Relaxed structures: CuGaO2

In CuGaO2, every O atom was replaced by S or Se. Each began in the structure of CuGaO2, and the atoms and the lattice relaxed within its symmetry.

CuGaS2 (R-3m), relaxed in PBEsol (VASP):
{"group": "R-3m", "cell": {"a": 3.581, "c": 20.492}, "sites": [["Cu", "3a", 0, 0, 0], ["Ga", "3b", 0, 0, 0.5], ["S", "6c", 0, 0, 0.1031]]}

CuGaS2 (R-3m), relaxed in vdW-DF-cx (SIESTA):
{"group": "R-3m", "cell": {"a": 3.609, "c": 20.86}, "sites": [["Cu", "3a", 0, 0, 0], ["Ga", "3b", 0, 0, 0.5], ["S", "6c", 0, 0, 0.1031]]}

CuGaSe2 (R-3m), unstable to distortion according to a learned potential, relaxed in r2SCAN (VASP):
{"group": "R-3m", "cell": {"a": 3.805, "c": 21.747}, "sites": [["Cu", "3a", 0, 0, 0], ["Ga", "3b", 0, 0, 0.5], ["Se", "6c", 0, 0, 0.1033]]}

CuGaSe2 (R-3m), unstable to distortion according to a learned potential, relaxed in PBEsol (VASP):
{"group": "R-3m", "cell": {"a": 3.786, "c": 21.663}, "sites": [["Cu", "3a", 0, 0, 0], ["Ga", "3b", 0, 0, 0.5], ["Se", "6c", 0, 0, 0.1033]]}

CuGaSe2 (R-3m), unstable to distortion according to a learned potential, relaxed in vdW-DF-cx (SIESTA):
{"group": "R-3m", "cell": {"a": 3.825, "c": 22.114}, "sites": [["Cu", "3a", 0, 0, 0], ["Ga", "3b", 0, 0, 0.5], ["Se", "6c", 0, 0, 0.1035]]}
